Crystal record: NaCuNb2O6 (R3)

This crystal was built from NaLiNb2O6 (R3; itself made from LiNbO3 by substitution) by replacing Li by Cu.

Quantum ESPRESSO relaxed the cell in PBEsol, with GBRV 1.5 ultrasoft PBEsol pseudopotentials, cutoffs of 50 Ry for the orbitals and 400 Ry for the density, and Gaussian smearing of 0.02 eV. A copy was also relaxed with the machine-learned potential MACE-MPA-0.

Computing times, on virtual CPUs of a shared server
Method | k-points | One run
PBEsol (Quantum ESPRESSO) | 6×6×6 | 2.3 min on 4 CPUs
revTPSS (VASP) | 6×6×6 | not given
MACE-MPA-0 | n/a | under 1 s on 1 CPU
One run is the wall time to compute the 10-atom cell from scratch, at fixed geometry with those k-points, plus any analysis of its bands, orbitals and charges, which differs between methods.

The crystal is trigonal (R3). Its primitive cell in extended XYZ format, in Å:
10
Lattice="2.6536 1.532 4.6443 -2.6536 1.532 4.6443 0 -3.0641 4.6443" pbc="T T T"
Cu 0 0 3.384
O 1.519 0.391 5.655
O -1.099 1.12 5.655
O -0.421 -1.511 5.655
O 1.029 -1.319 7.964
O -1.657 -0.232 7.964
O 0.628 1.551 7.964
Na 0 0 10.658
Nb 0 0 0.023
Nb 0 0 6.988

Na has 6 O at 2.26 to 2.55 Å; Nb has 6 O at 1.89 to 2.12 Å; Cu has 3 O at 2.03 Å.

At 0 K, MACE-MPA-0 finds no imaginary vibration in a supercell of 80 atoms.

Property | PBEsol | MACE-MPA-0
Band gap (eV) | 0.86 | n/a
Formation energy (eV/atom) | −2.238 | −2.238
Volume per atom (Å³) | 11.33 | 12.06
Bulk modulus (GPa) | n/a | 128

In PBEsol the gap is nearly direct; the valence edge is mainly Cu d; the conduction edge is mainly Nb d.